Relaxed structures: Mo2STe3

In a sheet of Mo2STe3, one Te atom in 18 (site 2 of 3) was replaced by As, Se or Bi. All runs used one cell of 36 atoms, in which the atoms and the in-plane lattice relaxed.

A sheet of Mo2STe3, relaxed in r2SCAN:
36
Lattice="5.9804 10.3825 0 -11.9608 0 0 0 0 16.799" pbc="T T F"
Te -6.996 1.73 6.538
Te -1.015 1.73 6.538
Te -6.996 5.191 6.538
Te -1.015 5.191 6.538
Te -1.015 8.652 6.538
Te 4.965 8.652 6.538
Te -9.974 0 6.651
Te -3.993 0 6.651
Te -3.993 3.461 6.651
Te 1.987 3.461 6.651
Te -3.993 6.922 6.651
Te 1.987 6.922 6.651
Mo -7.926 0 8.43
Mo -1.945 0 8.43
Mo -5.057 1.73 8.442
Mo 0.924 1.73 8.442
Mo -7.926 3.461 8.43
Mo -1.945 3.461 8.43
Mo -5.057 5.191 8.442
Mo 0.924 5.191 8.442
Mo -7.926 6.922 8.43
Mo -1.945 6.922 8.43
Mo -5.057 8.652 8.442
Mo 0.924 8.652 8.442
S -6.996 1.73 9.864
S -1.015 1.73 9.864
S -6.996 5.191 9.864
S -1.015 5.191 9.864
S -1.016 8.652 9.864
S 4.965 8.652 9.864
Te -9.968 0 10.265
Te -3.987 0 10.265
Te -3.987 3.461 10.265
Te 1.993 3.461 10.265
Te -3.987 6.922 10.265
Te 1.993 6.922 10.265

A sheet of Mo2STe3, relaxed in r2SCAN+D3(BJ)-ATM:
36
Lattice="5.9499 10.3314 0 -11.8997 0 0 0 0 16.799" pbc="T T F"
Te -6.96 1.722 6.536
Te -1.01 1.722 6.536
Te -6.96 5.166 6.536
Te -1.01 5.166 6.536
Te -1.01 8.609 6.536
Te 4.94 8.609 6.536
Te -9.923 0 6.646
Te -3.973 0 6.646
Te -3.973 3.444 6.646
Te 1.977 3.444 6.646
Te -3.973 6.888 6.646
Te 1.977 6.888 6.646
Mo -7.887 0 8.431
Mo -1.937 0 8.431
Mo -5.029 1.722 8.442
Mo 0.921 1.722 8.442
Mo -7.887 3.444 8.431
Mo -1.937 3.444 8.431
Mo -5.029 5.166 8.442
Mo 0.921 5.166 8.442
Mo -7.887 6.888 8.431
Mo -1.937 6.888 8.431
Mo -5.029 8.609 8.442
Mo 0.921 8.609 8.442
S -6.96 1.722 9.868
S -1.01 1.722 9.868
S -6.96 5.166 9.868
S -1.01 5.166 9.868
S -1.01 8.609 9.868
S 4.939 8.609 9.868
Te -9.917 0 10.268
Te -3.967 0 10.268
Te -3.967 3.444 10.268
Te 1.983 3.444 10.268
Te -3.967 6.888 10.268
Te 1.983 6.888 10.268

As substituting for Te (site 2 of 3) in a sheet of Mo2STe3, 1 in 18, relaxed in r2SCAN:
36
Lattice="5.9635 10.3457 0 -11.927 0 0 0 0 16.799" pbc="T T F"
Te -1.017 1.724 6.505
Te -6.976 5.113 6.539
Te -1.011 5.173 6.517
Te 4.952 8.622 6.517
Te -1.012 8.681 6.539
Te -9.904 0.027 6.645
Te -4.028 0.032 6.638
Te -9.904 3.421 6.645
Te -4.028 3.416 6.638
Te -3.976 6.898 6.647
Te 1.987 6.896 6.647
As -6.978 1.724 6.717
Mo -1.953 0.015 8.406
Mo 0.9 1.724 8.428
Mo -1.953 3.433 8.406
Mo -5.042 5.159 8.439
Mo 0.92 5.153 8.428
Mo -7.883 6.889 8.425
Mo -1.92 6.906 8.425
Mo -5.044 8.641 8.428
Mo 0.921 8.635 8.439
Mo -7.876 0.067 8.453
Mo -5.1 1.724 8.463
Mo -7.876 3.381 8.453
S -1.017 5.162 9.836
S 4.946 8.632 9.836
S -1.028 1.724 9.855
S -6.969 5.163 9.857
S -1.005 8.632 9.857
S -6.973 1.724 9.959
Te -3.972 6.907 10.243
Te 1.991 6.888 10.243
Te -9.944 0.016 10.265
Te -3.964 0.002 10.27
Te -9.944 3.432 10.265
Te -3.964 3.446 10.27

As substituting for Te (site 2 of 3) in a sheet of Mo2STe3, 1 in 18, relaxed in PBEsol:
36
Lattice="5.864 10.1078 0 -11.728 0 0 0 0 16.799" pbc="T T F"
Te -0.989 1.685 6.504
Te -6.856 4.987 6.532
Te -0.992 5.057 6.51
Te 4.872 8.42 6.51
Te -0.992 8.49 6.532
Te -9.741 0.026 6.618
Te -3.954 0.032 6.609
Te -9.741 3.343 6.618
Te -3.954 3.338 6.609
Te -3.917 6.737 6.629
Te 1.947 6.74 6.629
As -6.846 1.685 6.683
Mo -1.927 0.013 8.417
Mo -5.009 1.685 8.444
Mo 0.905 1.685 8.424
Mo -1.927 3.356 8.417
Mo -4.952 5.027 8.439
Mo 0.904 5.027 8.43
Mo -7.76 6.725 8.428
Mo -1.896 6.752 8.428
Mo -4.96 8.45 8.43
Mo 0.912 8.45 8.439
Mo -7.769 0.066 8.459
Mo -7.769 3.303 8.459
S -1.001 1.685 9.863
S -6.857 5.034 9.873
S -1.006 5.047 9.855
S -0.993 8.443 9.873
S 4.858 8.43 9.855
S -6.857 1.685 9.956
Te -9.775 0.01 10.29
Te -3.894 0.01 10.29
Te -9.775 3.359 10.29
Te -3.894 3.359 10.29
Te -3.906 6.746 10.258
Te 1.958 6.731 10.258

Se substituting for Te (site 2 of 3) in a sheet of Mo2STe3, 1 in 18, relaxed in r2SCAN:
36
Lattice="5.9629 10.3517 0 -11.9258 0 0 0 0 16.799" pbc="T T F"
Te -1.007 1.725 6.52
Te -6.978 5.143 6.535
Te -1.012 5.177 6.519
Te 4.951 8.626 6.519
Te -1.016 8.66 6.535
Te -9.917 0.013 6.644
Te -4.007 0.018 6.643
Te -9.917 3.437 6.644
Te -4.007 3.433 6.643
Te -3.984 6.897 6.631
Te 1.979 6.905 6.631
Se -6.977 1.725 6.781
Mo -7.886 0.033 8.445
Mo -1.945 0.002 8.412
Mo 0.923 1.725 8.436
Mo -7.886 3.418 8.445
Mo -1.945 3.449 8.412
Mo -5.041 5.174 8.435
Mo 0.926 5.173 8.424
Mo -7.903 6.895 8.413
Mo -1.94 6.907 8.413
Mo -5.037 8.629 8.424
Mo 0.922 8.629 8.435
Mo -5.076 1.725 8.455
S -1.012 5.176 9.844
S 4.951 8.626 9.844
S -6.973 1.725 9.935
S -1.018 1.725 9.852
S -6.975 5.175 9.861
S -1.012 8.627 9.861
Te -3.972 3.452 10.261
Te 1.983 3.452 10.261
Te -3.973 6.905 10.254
Te 1.99 6.897 10.254
Te -3.98 10.35 10.261
Te 1.991 10.35 10.261

Se substituting for Te (site 2 of 3) in a sheet of Mo2STe3, 1 in 18, relaxed in PBEsol:
36
Lattice="5.854 10.1735 0 -11.7081 0 0 0 0 16.799" pbc="T T F"
Te -0.989 1.696 6.514
Te -6.851 5.056 6.529
Te -0.994 5.087 6.513
Te -0.997 8.509 6.529
Te 4.86 8.477 6.513
Te -9.737 0.013 6.626
Te -3.932 0.016 6.625
Te -9.737 3.378 6.626
Te -3.932 3.375 6.625
Te -3.91 6.778 6.614
Te 1.944 6.786 6.614
Se -6.85 1.696 6.771
Mo -7.747 0.03 8.447
Mo -1.913 0.001 8.417
Mo 0.909 1.696 8.436
Mo -7.747 3.361 8.447
Mo -1.913 3.39 8.417
Mo -4.945 5.085 8.435
Mo 0.913 5.084 8.423
Mo -7.761 6.777 8.419
Mo -1.907 6.788 8.419
Mo -4.941 8.481 8.423
Mo 0.909 8.48 8.435
Mo -4.977 1.696 8.451
S -6.846 1.696 9.94
S -1.001 1.696 9.864
S -6.848 5.087 9.873
S -0.994 5.087 9.857
S -0.994 8.478 9.873
S 4.86 8.478 9.857
Te -3.899 3.393 10.27
Te 1.946 3.393 10.271
Te -3.9 6.787 10.263
Te 1.954 6.778 10.263
Te -3.908 10.172 10.271
Te 1.955 10.172 10.27

Bi substituting for Te (site 2 of 3) in a sheet of Mo2STe3, 1 in 18, relaxed in r2SCAN:
36
Lattice="5.9759 10.3761 0 -11.9517 0 0 0 0 16.799" pbc="T T F"
Bi -6.991 1.729 6.32
Te -1.023 1.729 6.533
Te -6.986 5.168 6.542
Te -1.013 5.186 6.54
Te 4.963 8.649 6.54
Te -1.01 8.667 6.542
Te -9.95 0.015 6.658
Te -4.014 0.012 6.652
Te -9.95 3.444 6.658
Te -4.014 3.447 6.652
Te -3.986 6.917 6.667
Te 1.99 6.917 6.667
Mo -7.9 0.022 8.446
Mo -1.954 0.006 8.43
Mo 0.907 1.729 8.44
Mo -7.9 3.436 8.446
Mo -1.954 3.452 8.43
Mo -5.058 5.175 8.449
Mo 0.921 5.176 8.447
Mo -7.906 6.918 8.443
Mo -1.93 6.917 8.443
Mo -5.055 8.659 8.447
Mo 0.917 8.66 8.449
Mo -5.079 1.729 8.461
S -6.992 1.729 9.884
S -1.024 1.729 9.866
S -6.989 5.184 9.87
S -1.017 5.178 9.863
S -1.013 8.651 9.87
S 4.959 8.656 9.863
Te -9.952 0.011 10.271
Te -3.979 0.007 10.28
Te -9.952 3.447 10.271
Te -3.979 3.452 10.28
Te -3.984 6.918 10.26
Te 1.992 6.917 10.26

Bi substituting for Te (site 2 of 3) in a sheet of Mo2STe3, 1 in 18, relaxed in PBEsol:
36
Lattice="5.8719 10.1497 0 -11.7438 0 0 0 0 16.799" pbc="T T F"
Bi -6.859 1.692 6.294
Te -0.994 1.692 6.537
Te -6.865 5.051 6.529
Te -0.993 5.078 6.532
Te -0.993 8.482 6.529
Te 4.879 8.455 6.532
Te -9.78 0.011 6.636
Te -3.938 0.009 6.633
Te -9.78 3.372 6.636
Te -3.938 3.374 6.633
Te -3.922 6.765 6.637
Te 1.95 6.768 6.637
Mo 0.912 1.692 8.446
Mo -1.921 3.385 8.44
Mo -4.968 5.065 8.446
Mo 0.909 5.07 8.447
Mo -7.783 6.761 8.441
Mo -1.911 6.772 8.441
Mo -4.963 8.462 8.447
Mo 0.904 8.468 8.446
Mo 3.951 10.148 8.44
Mo -7.774 0.023 8.452
Mo -4.992 1.692 8.457
Mo -7.774 3.36 8.452
S -6.875 1.692 9.9
S -0.999 1.692 9.877
S -6.873 5.069 9.884
S -1 5.076 9.881
S -1.001 8.464 9.884
S 4.872 8.457 9.881
Te -9.775 0 10.289
Te -3.912 0.005 10.288
Te -9.775 3.383 10.289
Te -3.912 3.378 10.288
Te -3.913 6.767 10.279
Te 1.959 6.766 10.279

Bi substituting for Te (site 2 of 3) in a sheet of Mo2STe3, 1 in 18, relaxed in r2SCAN+D3(BJ)-ATM:
36
Lattice="5.9455 10.3222 0 -11.891 0 0 0 0 16.799" pbc="T T F"
Bi -6.955 1.72 6.315
Te -1.016 1.72 6.532
Te -6.951 5.14 6.54
Te -1.008 5.159 6.538
Te -1.005 8.623 6.54
Te 4.937 8.604 6.538
Te -3.993 0.012 6.647
Te -3.993 3.429 6.647
Te -9.899 0.014 6.653
Te -9.899 3.426 6.653
Te -3.966 6.881 6.661
Te 1.979 6.882 6.661
Mo -7.861 0.024 8.447
Mo -1.945 0.006 8.43
Mo 0.907 1.72 8.441
Mo -7.861 3.417 8.447
Mo -1.945 3.435 8.43
Mo -5.031 5.148 8.449
Mo 0.918 5.149 8.446
Mo -7.869 6.881 8.442
Mo -1.923 6.882 8.442
Mo -5.027 8.614 8.446
Mo 0.914 8.615 8.449
Mo -5.054 1.72 8.461
S -6.956 1.72 9.89
S -1.018 1.72 9.869
S -6.955 5.156 9.874
S -1.012 5.153 9.867
S -1.009 8.607 9.874
S 4.934 8.61 9.867
Te -9.902 0.01 10.275
Te -3.959 0.007 10.283
Te -9.902 3.431 10.275
Te -3.959 3.434 10.283
Te -3.964 6.882 10.264
Te 1.982 6.881 10.264
